Relaxed structures: Ba2GeO4

One point defect at a time was put into Ba2GeO4: Ge vacancy; Ba vacancy (6-fold site). The perfect cell has 28 atoms. Its lattice was held, and the atoms relaxed.

A neutral Ge vacancy in Ba2GeO4 (P21/m), 28-atom cell, relaxed in HSE06:
27
Lattice="3.4683 0 7.0494 -5.9372 6.087 0.0236 -5.9372 -6.087 0.0236" pbc="T T T"
O -9.704 -1.465 0.23
O -3.31 -1.765 0.333
Ba -9.673 1.49 0.339
Ge -2.123 1.635 1.428
O -7.069 -3.061 1.907
O -1.214 0.229 2.034
O -7.259 2.326 2.055
O -3.699 1.753 2.192
O -7.984 1.159 2.428
O -3.329 -4.57 2.921
Ba -2.931 4.511 3.021
Ba -2.708 -1.699 3.06
Ba 0.182 1.517 4.016
Ba -5.458 1.451 4.053
O -4.98 -1.877 4.579
O -4.869 4.681 4.685
O -7.299 -0.127 5.041
O -1.661 3.23 5.126
O -1.285 -3.005 5.286
O -1.436 -0.248 5.394
Ge -6.443 -1.571 5.523
Ge -0.348 -1.585 5.701
O -4.236 0.841 6.246
Ba -3.495 -1.74 6.678
O 1.252 1.52 6.721
Ba -3.349 5.329 6.735
Ba -1.985 1.654 7.065

A neutral Ge vacancy in Ba2GeO4 (P21/m), 28-atom cell, relaxed in PBEsol:
27
Lattice="3.4013 0 6.9801 -5.882 5.9896 0.0523 -5.882 -5.9896 0.0523" pbc="T T T"
Ba -5.352 1.611 0.053
O -9.616 -1.478 0.32
O -3.356 -1.691 0.368
Ba -9.629 1.464 0.396
Ge -2.079 1.589 1.421
O -6.976 -2.995 1.943
O -1.129 0.189 2.014
O -7.164 2.364 2.052
O -3.654 1.663 2.224
O -7.873 1.17 2.429
O -3.296 -4.493 2.931
Ba -2.727 -1.621 3.053
Ba -8.801 -1.536 3.054
Ba 0.201 1.505 3.98
Ba -5.425 1.45 4.065
O -4.956 -1.815 4.549
O -4.845 4.541 4.657
O -7.298 -0.08 5.079
O -1.692 3.161 5.078
O -1.369 -2.977 5.244
O -1.482 -0.204 5.267
Ge -6.416 -1.535 5.524
Ge -0.409 -1.553 5.635
O -4.233 0.818 6.258
O 1.199 1.477 6.633
Ba -3.483 -1.71 6.655
Ba -3.358 5.141 6.728

A neutral Ge vacancy in Ba2GeO4 (P21/m), 28-atom cell, relaxed in r2SCAN:
27
Lattice="3.4065 0 7.0621 -5.9045 6.0296 0.0596 -5.9045 -6.0296 0.0596" pbc="T T T"
Ba -5.345 1.582 0.065
O -3.444 -1.662 0.342
O -9.675 -1.498 0.307
Ba -9.701 1.472 0.403
Ge -2.058 1.582 1.451
O -7.017 -3.026 1.985
O -1.085 0.202 2.025
O -7.175 2.458 2.062
O -3.624 1.599 2.261
O -7.865 1.24 2.439
O -3.271 -4.49 2.944
Ba -2.77 -1.584 3.095
Ba -8.835 -1.534 3.12
Ba 0.221 1.514 4.044
Ba -5.453 1.464 4.119
O -5.006 -1.817 4.638
O -4.884 4.551 4.743
O -7.349 -0.111 5.146
O -1.697 3.172 5.157
O -1.388 -2.986 5.302
O -1.491 -0.215 5.291
Ge -6.466 -1.553 5.6
Ge -0.438 -1.563 5.683
O -4.272 0.848 6.348
Ba -3.509 -1.733 6.757
O 1.218 1.483 6.754
Ba -3.39 5.087 6.858

A neutral Ba vacancy (6-fold site) in Ba2GeO4 (P21/m), 28-atom cell, relaxed in HSE06:
27
Lattice="3.4683 0 7.0494 -5.9372 6.087 0.0236 -5.9372 -6.087 0.0236" pbc="T T T"
Ba -4.381 1.508 0.067
Ba -4.923 -4.694 0.179
O -9.624 -1.356 0.355
O -1.69 0.896 0.53
Ge -7.75 1.551 1.292
O -6.518 0.322 1.54
O -7.049 3.038 1.894
O -6.501 -3.226 2.127
O -9.217 1.246 2.231
Ge -1.74 1.577 2.151
O -3.365 2.081 2.511
Ba -3.57 -2.372 3.047
Ba -8.931 -1.314 3.083
O -1.404 -0.007 3.064
Ba -5.514 1.555 3.984
O -1.411 0.036 4.512
O -5.063 4.227 4.53
O -4.963 -1.35 4.848
O -1.852 -2.814 5.028
Ge -0.682 -1.529 5.171
O -7.493 -0.058 5.157
O -1.655 3.295 5.409
Ge -6.516 -1.441 5.666
O -4.763 1.784 6.665
Ba -3.729 4.463 6.839
O -0.636 -1.133 6.875
Ba -3.463 -1.6 7.005

A neutral Ba vacancy (6-fold site) in Ba2GeO4 (P21/m), 28-atom cell, relaxed in PBEsol:
27
Lattice="3.4013 0 6.9801 -5.882 5.9896 0.0523 -5.882 -5.9896 0.0523" pbc="T T T"
Ba -4.351 1.487 0.098
Ba -4.886 -4.576 0.182
O -9.551 -1.406 0.385
O -1.676 0.877 0.539
Ge -7.664 1.528 1.335
O -6.438 0.28 1.611
O -6.93 3.016 1.93
O -6.442 -3.108 2.15
Ge -1.73 1.578 2.168
O -9.159 1.259 2.259
O -3.379 2.06 2.513
Ba -3.531 -2.234 2.969
Ba -8.87 -1.291 3.085
O -1.417 -0.022 3.088
Ba -5.484 1.515 3.988
O -5.017 4.161 4.535
O -1.459 0.039 4.562
O -4.938 -1.271 4.785
O -1.877 -2.823 4.995
O -7.508 -0.046 5.147
Ge -0.696 -1.539 5.181
O -1.685 3.19 5.281
Ge -6.497 -1.436 5.605
O -4.714 1.728 6.612
Ba -3.677 4.396 6.791
Ba -3.486 -1.564 6.945
O -0.65 -1.189 6.913

A neutral Ba vacancy (6-fold site) in Ba2GeO4 (P21/m), 28-atom cell, relaxed in r2SCAN:
27
Lattice="3.4065 0 7.0621 -5.9045 6.0296 0.0596 -5.9045 -6.0296 0.0596" pbc="T T T"
Ba -4.391 1.527 0.103
Ba -4.896 -4.58 0.172
O -9.624 -1.449 0.373
O -1.674 0.905 0.557
Ge -7.676 1.522 1.391
O -6.482 0.262 1.709
O -6.947 3.012 1.955
O -6.454 -3.154 2.192
Ge -1.721 1.583 2.187
O -9.185 1.274 2.279
O -3.359 2.054 2.546
Ba -3.591 -2.255 3.018
Ba -8.911 -1.301 3.147
O -1.388 -0.012 3.093
Ba -5.475 1.516 4.06
O -1.462 0.044 4.574
O -5.062 4.191 4.617
O -4.997 -1.295 4.868
O -1.896 -2.804 5.046
Ge -0.721 -1.525 5.218
O -7.539 -0.047 5.238
O -1.715 3.235 5.327
Ge -6.551 -1.446 5.681
O -4.667 1.663 6.738
O -0.677 -1.171 6.943
Ba -3.709 4.437 6.901
Ba -3.524 -1.547 7.038
